Relaxed structures: IrAuIn4

Films of IrAuIn4 with (11-20) faces were cut to different thicknesses. Each has the bulk's composition, and bare surfaces. Indices refer to the conventional cell of the ordered crystal (R-3m). On the cubic axes of the simpler crystal in which Ir and Au aren't told apart, (11-20) is of the type {110}. The in-plane lattice was held at the bulk's, and all atoms relaxed.

The (11-20) surface of IrAuIn4 (R-3m), 4.6 Å film, relaxed in PBE (Quantum ESPRESSO):
12
Lattice="8.0246 -0.0002 0 -2.661 7.5487 0 0 0 15.309" pbc="T T F"
Au 4.012 0 6.421
In 6.681 1.118 6.386
In 4.104 3.021 6.421
In 1.26 4.527 6.421
In -1.318 6.43 6.386
Ir -1.331 3.774 6.896
Ir 0 0 8.413
In 2.59 0.753 8.888
In 0.013 2.656 8.923
Au 2.682 3.774 8.888
In 5.351 4.892 8.923
In 2.773 6.796 8.888

The (11-20) surface of IrAuIn4 (R-3m), 6.9 Å film, relaxed in PBE (Quantum ESPRESSO):
18
Lattice="8.0246 -0.0002 0 -2.661 7.5487 0 0 0 17.618" pbc="T T F"
In 4.102 2.978 6.267
In 1.261 4.571 6.267
Au 4.012 0 6.537
In 6.746 1.049 6.536
In -1.382 6.5 6.536
Ir -1.331 3.774 6.611
Ir 0 0 8.809
In 2.57 0.955 8.809
In -0.073 2.84 8.809
Au 2.682 3.774 8.809
In 5.437 4.708 8.809
In 2.794 6.594 8.809
Ir -1.331 3.774 11.007
Au 4.012 0 11.081
In 6.746 1.049 11.082
In -1.382 6.5 11.082
In 4.102 2.978 11.351
In 1.261 4.571 11.351

The (11-20) surface of IrAuIn4 (R-3m), 9.2 Å film, relaxed in PBE (Quantum ESPRESSO):
24
Lattice="8.0246 -0.0002 0 -2.661 7.5487 0 0 0 19.9269" pbc="T T F"
In 4.084 3.029 6.344
In 1.28 4.52 6.344
Au 4.012 0 6.449
In 6.738 1.078 6.521
In -1.375 6.471 6.521
Ir -1.331 3.774 6.667
Ir 0 0 8.736
In 2.572 0.965 8.701
In 2.792 6.583 8.701
In -0.09 2.828 8.885
Au 2.682 3.774 8.926
In 5.454 4.72 8.885
Au 4.012 0 11.001
In 6.784 0.946 11.042
In -1.421 6.603 11.042
In 4.122 2.809 11.226
Ir -1.331 3.774 11.191
In 1.241 4.74 11.226
Ir 0 0 13.26
In -0.044 2.696 13.406
In 5.408 4.852 13.406
Au 2.682 3.774 13.478
In 2.61 0.746 13.583
In 2.753 6.803 13.583
